K2Cu2STe (Amm2)

This crystal was modelled from Rb2Cu2STe (Amm2) by replacing Rb by K.

Structure relaxed by HSE06 in the program VASP. Also run on that structure: MGGAC (VASP). Relaxed separately: r2SCAN (VASP) and the machine-learned potential PET-OMAD-S.

Computing times, on virtual CPUs of a shared Intel Xeon server
Method | k-points | One run
HSE06 (VASP) | 3×3×3 | 6.6 min on 8 CPUs
r2SCAN (VASP) | 5×5×5 | 4.8 min on 4 CPUs
MGGAC (VASP) | 5×5×5 | 12 min on 1 CPU
SCAN (VASP) | 5×5×5 | 3 min on 8 CPUs
PBE0 (VASP) | 3×3×3 | 2.8 min on 8 CPUs
PET-OMAD-S | n/a | under 1 s on 1 CPU
One run is the wall time to compute the 6-atom cell from scratch, at fixed geometry with those k-points, plus any analysis of its bands, orbitals and charges, which differs between methods. Semilocal runs correct the energies, forces and stresses of HSE06 (VASP) for a coarse k-mesh, and a single run's time leaves them out.

Spin-orbit coupling is left out of the properties listed below, though the crystal holds Te. The formation energy's elemental references include the S8 molecule. MGGAC is a meta-GGA whose exchange comes from a model hole and depends on the kinetic energy density alone. The HSE06 k-mesh is coarse, which can put its gap about 0.05 eV off.

Property | HSE06 | r2SCAN | PET-OMAD-S | MGGAC
Band gap (eV) | 2.40 | 1.59 | n/a | 1.82
Formation energy (eV/atom) | −0.773 | −0.761 | −0.591 | n/a
Volume per atom (Å³) | 32.31 | 31.26 | 30.55 | n/a
Bulk modulus (GPa) | n/a | n/a | 17 | n/a
Harmonic-mean electron mass (m_e) | 0.385 | 0.363 | n/a | 0.399
Harmonic-mean hole mass (m_e) | 0.99 | n/a | n/a | n/a

In HSE06 the gap is indirect. PBEsol in the program GPAW disagrees on the harmonic-mean hole mass, giving 0.49 m_e. PBE0 typically makes a semiconductor's gap 0.5 eV too wide. The hybrid PBE0 in the program VASP disagrees on the band gap, giving 3.12 eV.

At 0 K, PET-OMAD-S finds a vibration that is very soft or unstable.

The crystal is orthorhombic (Amm2). Its primitive cell in fractional coordinates:
a, b, c = 5.091, 7.963, 7.963 Å; α, β, γ = 36.92°, 90°, 90°
S 0.5 0.4893 0.4893
Cu 0.747 0.3731 0.3731
Cu 0.253 0.3731 0.3731
K 0 0.0034 0.0034
K 0.5 0.7035 0.7035
Te 0 0.2349 0.2349